Relaxed structures: K3NaSe2O8

A uniaxial stress strained K3NaSe2O8 along [1-100]. Positive strain is tensile. The atoms and the rest of the lattice relaxed, so that the only stress is the imposed one.

K3NaSe2O8 (P-3m1), -3% uniaxial strain along [1-100], relaxed in r2SCAN:
{"group": "C2/m", "cell": {"a": 9.811, "b": 5.904, "c": 7.507, "beta": 90.32}, "sites": [["K", "2c", 0, 0, 0.5], ["K", "4i", 0.1701, 0.5, 0.8374], ["Na", "2a", 0, 0, 0], ["O", "4i", 0.1724, 0.5, 0.4957], ["O", "4i", 0.1797, 0, 0.8069], ["O", "8j", 0.0859, 0.2736, 0.202], ["Se", "4i", 0.1659, 0.5, 0.279]]}

K3NaSe2O8 (P-3m1), -3% uniaxial strain along [1-100], relaxed in PBEsol:
{"group": "C2/m", "cell": {"a": 9.841, "b": 5.928, "c": 7.527, "beta": 90.51}, "sites": [["K", "2c", 0, 0, 0.5], ["K", "4i", 0.1708, 0.5, 0.8348], ["Na", "2a", 0, 0, 0], ["O", "4i", 0.1753, 0.5, 0.4963], ["O", "4i", 0.1812, 0, 0.8104], ["O", "8j", 0.0836, 0.2729, 0.2042], ["Se", "4i", 0.1652, 0.5, 0.2791]]}

K3NaSe2O8 (P-3m1), -1.5% uniaxial strain along [1-100], relaxed in r2SCAN:
{"group": "C2/m", "cell": {"a": 9.962, "b": 5.871, "c": 7.49, "beta": 90.16}, "sites": [["K", "2c", 0, 0, 0.5], ["K", "4i", 0.1681, 0.5, 0.8374], ["Na", "2a", 0, 0, 0], ["O", "4i", 0.1696, 0.5, 0.4958], ["O", "4i", 0.1801, 0, 0.8044], ["O", "8j", 0.0884, 0.2725, 0.1999], ["Se", "4i", 0.1664, 0.5, 0.2785]]}

K3NaSe2O8 (P-3m1), -1.5% uniaxial strain along [1-100], relaxed in PBEsol:
{"group": "C2/m", "cell": {"a": 9.993, "b": 5.89, "c": 7.508, "beta": 90.24}, "sites": [["K", "2c", 0, 0, 0.5], ["K", "4i", 0.1683, 0.5, 0.8355], ["Na", "2a", 0, 0, 0], ["O", "4i", 0.1706, 0.5, 0.4968], ["O", "4i", 0.1803, 0, 0.8054], ["O", "8j", 0.0873, 0.2717, 0.201], ["Se", "4i", 0.1661, 0.5, 0.2789]]}

K3NaSe2O8 (P-3m1), +1.5% uniaxial strain along [1-100], relaxed in r2SCAN:
{"group": "C2/m", "cell": {"a": 10.266, "b": 5.812, "c": 7.466, "beta": 90.13}, "sites": [["K", "2c", 0, 0, 0.5], ["K", "4i", 0.1658, 0.5, 0.1629], ["Na", "2a", 0, 0, 0], ["O", "4i", 0.164, 0.5, 0.5045], ["O", "4i", 0.1822, 0, 0.2], ["O", "8j", 0.0922, 0.2705, 0.8037], ["Se", "4i", 0.1666, 0.5, 0.7224]]}

K3NaSe2O8 (P-3m1), +1.5% uniaxial strain along [1-100], relaxed in PBEsol:
{"group": "C2/m", "cell": {"a": 10.297, "b": 5.827, "c": 7.481, "beta": 90.18}, "sites": [["K", "2c", 0, 0, 0.5], ["K", "4i", 0.1661, 0.5, 0.1643], ["Na", "2a", 0, 0, 0], ["O", "4i", 0.1635, 0.5, 0.5031], ["O", "4i", 0.1817, 0, 0.2007], ["O", "8j", 0.092, 0.2695, 0.8034], ["Se", "4i", 0.1666, 0.5, 0.7219]]}

K3NaSe2O8 (P-3m1), +3% uniaxial strain along [1-100], relaxed in r2SCAN:
{"group": "C2/m", "cell": {"a": 10.418, "b": 5.786, "c": 7.456, "beta": 90.21}, "sites": [["K", "2c", 0, 0, 0.5], ["K", "4i", 0.1655, 0.5, 0.1631], ["Na", "2a", 0, 0, 0], ["O", "4i", 0.1613, 0.5, 0.5046], ["O", "4i", 0.1839, 0, 0.2019], ["O", "8j", 0.0936, 0.2695, 0.8052], ["Se", "4i", 0.1664, 0.5, 0.7228]]}

K3NaSe2O8 (P-3m1), +3% uniaxial strain along [1-100], relaxed in PBEsol:
{"group": "C2/m", "cell": {"a": 10.449, "b": 5.799, "c": 7.469, "beta": 90.33}, "sites": [["K", "2c", 0, 0, 0.5], ["K", "4i", 0.1661, 0.5, 0.1644], ["Na", "2a", 0, 0, 0], ["O", "4i", 0.1604, 0.5, 0.5032], ["O", "4i", 0.1831, 0, 0.2031], ["O", "8j", 0.0938, 0.2684, 0.8051], ["Se", "4i", 0.1664, 0.5, 0.7222]]}

K3NaSe2O8 (P-3m1), +3% uniaxial strain along [1-100], other dimensions held, relaxed in r2SCAN:
{"group": "C2/m", "cell": {"a": 10.418, "b": 5.84, "c": 7.479, "beta": 90.0}, "sites": [["K", "2c", 0, 0, 0.5], ["K", "4i", 0.166, 0.5, 0.8356], ["Na", "2a", 0, 0, 0], ["O", "4i", 0.1628, 0.5, 0.494], ["O", "4i", 0.1844, 0, 0.7997], ["O", "8j", 0.093, 0.2713, 0.1949], ["Se", "4i", 0.1663, 0.5, 0.2763]]}

K3NaSe2O8 (P-3m1), +3% uniaxial strain along [1-100], other dimensions held, relaxed in PBEsol:
{"group": "C2/m", "cell": {"a": 10.449, "b": 5.857, "c": 7.495, "beta": 90.0}, "sites": [["K", "2c", 0, 0, 0.5], ["K", "4i", 0.1666, 0.5, 0.8341], ["Na", "2a", 0, 0, 0], ["O", "4i", 0.1626, 0.5, 0.4952], ["O", "4i", 0.1841, 0, 0.7994], ["O", "8j", 0.0926, 0.2704, 0.1953], ["Se", "4i", 0.1661, 0.5, 0.2769]]}
